Relaxed structures: RhPt

Shear strain was applied to RhPt between [1-100] and [11-20]. The strain is the decrease of the right angle between them, in hundredths of a radian. Indices refer to the conventional cell of the ordered crystal (R-3m). On the cubic axes of the simpler crystal in which Rh and Pt aren't told apart, [11-20] is of the type <110> and [1-100] is of the type <211>. Only the atoms relaxed in the strained cells.

RhPt (R-3m), +1.2% shear strain between [1-100] and [11-20], relaxed in PBEsol (our DFT code):
{"group": "P-1", "cell": {"a": 2.712, "b": 2.726, "c": 4.706, "alpha": 73.28, "beta": 73.31, "gamma": 60.52}, "sites": [["Pt", "1a", 0, 0, 0], ["Rh", "1h", 0.5, 0.5, 0.5]]}

RhPt (R-3m), +1.2% shear strain between [1-100] and [11-20], relaxed in PBE (VASP):
{"group": "P-1", "cell": {"a": 2.747, "b": 2.761, "c": 4.767, "alpha": 73.28, "beta": 73.31, "gamma": 60.52}, "sites": [["Pt", "1a", 0, 0, 0], ["Rh", "1h", 0.5, 0.5, 0.5]]}

RhPt (R-3m), +1.2% shear strain between [1-100] and [11-20], relaxed in r2SCAN (our DFT code):
{"group": "P-1", "cell": {"a": 2.727, "b": 2.741, "c": 4.732, "alpha": 73.29, "beta": 73.32, "gamma": 60.52}, "sites": [["Pt", "1a", 0, 0, 0], ["Rh", "1h", 0.5, 0.5, 0.5]]}

RhPt (R-3m), +2.4% shear strain between [1-100] and [11-20], relaxed in PBEsol (our DFT code):
{"group": "P-1", "cell": {"a": 2.698, "b": 2.726, "c": 4.703, "alpha": 73.39, "beta": 73.46, "gamma": 61.03}, "sites": [["Pt", "1a", 0, 0, 0], ["Rh", "1h", 0.5, 0.5, 0.5]]}

RhPt (R-3m), +2.4% shear strain between [1-100] and [11-20], relaxed in PBE (VASP):
{"group": "P-1", "cell": {"a": 2.732, "b": 2.761, "c": 4.764, "alpha": 73.39, "beta": 73.46, "gamma": 61.03}, "sites": [["Pt", "1a", 0, 0, 0], ["Rh", "1h", 0.5, 0.5, 0.5]]}

RhPt (R-3m), +2.4% shear strain between [1-100] and [11-20], relaxed in r2SCAN (our DFT code):
{"group": "P-1", "cell": {"a": 2.713, "b": 2.741, "c": 4.73, "alpha": 73.4, "beta": 73.46, "gamma": 61.03}, "sites": [["Pt", "1a", 0, 0, 0], ["Rh", "1h", 0.5, 0.5, 0.5]]}

RhPt (R-3m), +3.6% shear strain between [1-100] and [11-20], relaxed in PBEsol (our DFT code):
{"group": "P-1", "cell": {"a": 2.683, "b": 2.726, "c": 4.7, "alpha": 73.5, "beta": 73.6, "gamma": 61.56}, "sites": [["Pt", "1a", 0, 0, 0], ["Rh", "1h", 0.5, 0.5, 0.5]]}

RhPt (R-3m), +3.6% shear strain between [1-100] and [11-20], relaxed in PBE (VASP):
{"group": "P-1", "cell": {"a": 2.718, "b": 2.762, "c": 4.761, "alpha": 73.5, "beta": 73.6, "gamma": 61.56}, "sites": [["Pt", "1a", 0, 0, 0], ["Rh", "1h", 0.5, 0.5, 0.5]]}

RhPt (R-3m), +3.6% shear strain between [1-100] and [11-20], relaxed in r2SCAN (our DFT code):
{"group": "P-1", "cell": {"a": 2.698, "b": 2.741, "c": 4.727, "alpha": 73.5, "beta": 73.6, "gamma": 61.56}, "sites": [["Pt", "1a", 0, 0, 0], ["Rh", "1h", 0.5, 0.5, 0.5]]}
